Hexagonal V3Mo5N8 from first principles

The starting structure is that of MoN (P6_3/mmc), with 3/8 of the Mo replaced by V in one ordered arrangement.

The geometry is from r2SCAN (our DFT code, 500 eV cutoff) under symmetry constraints. Values from PBEsol (our DFT code), the machine-learned potential PET-OMat-S and the hybrid HSE06 (our DFT code) follow a separate relaxation.

Computing times, on virtual CPUs of a shared AMD EPYC server
Method | k-points | One run
r2SCAN (our DFT code) | 13×13×2 | 1.9 min on 1 CPU
PBEsol (our DFT code) | 13×13×2 | 67 s on 1 CPU
v2-sregTM (VASP) | 13×13×2 | not given
r2SCAN (our DFT code, second run) | 13×13×2 | 69 s on 1 CPU
HSE06 (our DFT code) | 12×12×2 | 60 s on 8 CPUs
PET-OMat-S | n/a | under 1 s on 1 CPU
One run is the wall time to compute the 16-atom cell from scratch, at fixed geometry with those k-points, plus any analysis of its bands, orbitals and charges, which differs between methods.

HSE06 tends to make a metal's bands too wide and its moments too large, so a GGA is often nearer to measurement. The density of states is a broadened average over interpolated bands, and can be 20% or more from the value at the Fermi level itself.

The crystal is hexagonal, P-6m2 (No. 187), with a = 2.814 Å, c = 22.113 Å. Its sites are N 2h (1/3, 2/3, 0.0588), 2i (2/3, 1/3, 0.1776), 2i (2/3, 1/3, 0.3028), 2h (1/3, 2/3, 0.4378); V 1a (0, 0, 0), 2g (0, 0, 0.1175); Mo 2g (0, 0, 0.2404), 1b (0, 0, 1/2), 2g (0, 0, 0.3702).

Property | Method and value
Formation energy (eV/atom) | r2SCAN gives −0.781, PBEsol gives −0.849, PET-OMat-S gives −0.732, HSE06 gives −0.678
Bulk modulus (GPa) | PBEsol gives 370, PET-OMat-S gives 343
Density of states within 0.4 eV of E_F (states/eV per atom) | r2SCAN gives 0.41, PBEsol gives 0.42, HSE06 gives 0.31
Shear modulus (GPa) | PBEsol gives 243, PET-OMat-S gives 215

At 0 K, PBEsol finds no imaginary vibration at the zone centre.